Relaxed structures: NbC

In NbC, a fraction x of the C atoms was replaced by Si. Every composition used one cell of 8 atoms with 4 of these sites, and the atoms and the lattice relaxed.

NbSi (Fm-3m), relaxed in PBE (Quantum ESPRESSO):
{"group": "Fm-3m", "cell": {"a": 5.145}, "sites": [["Nb", "4a", 0, 0, 0], ["Si", "4b", 0, 0, 0.5]]}
